Relaxed structures: In3GaN2As2

The amount of Sn in In3GaN2As2 was varied, by putting it in place of one As atom (site 2 of 3) in cells of 32 and 16 atoms. In each cell the atoms and the lattice relaxed.

Sn substituting for As (site 2 of 3) in In3GaN2As2 (P-4m2), 12.5% Sn, relaxed in PBEsol:
{"group": "I-42m", "cell": {"a": 5.357, "c": 45.125}, "sites": [["As", "2b", 0, 0, 0.5], ["As", "4e", 0, 0, 0.1227], ["As", "4e", 0, 0, 0.2502], ["As", "4e", 0, 0, 0.3786], ["Ga", "8i", 0.244, 0.244, 0.4622], ["In", "8i", 0.246, 0.246, 0.0836], ["In", "8i", 0.2477, 0.2477, 0.3396], ["In", "8i", 0.2491, 0.2491, 0.2116], ["N", "8h", 0, 0.5, 0.0577], ["N", "8h", 0, 0.5, 0.1861], ["Sn", "2a", 0, 0, 0]]}

Sn substituting for As (site 2 of 3) in In3GaN2As2 (P-4m2), 25% Sn, relaxed in PBEsol:
16
Lattice="0 0 3.7646 -3.7646 0 0 0 -23.1306 0" pbc="T T T"
N 0 -20.308 0
In -1.882 -19.126 0
N 0 -14.469 0
In -1.882 -13.308 0
N 0 -8.661 0
In -1.882 -7.494 0
N 0 -2.822 0
Ga -1.882 -1.934 0
Ga 0 -21.197 1.882
As -1.882 -17.38 1.882
In 0 -15.636 1.882
As -1.882 -11.565 1.882
In 0 -9.822 1.882
As -1.882 -5.751 1.882
In 0 -4.004 1.882
Sn -1.882 0 1.882
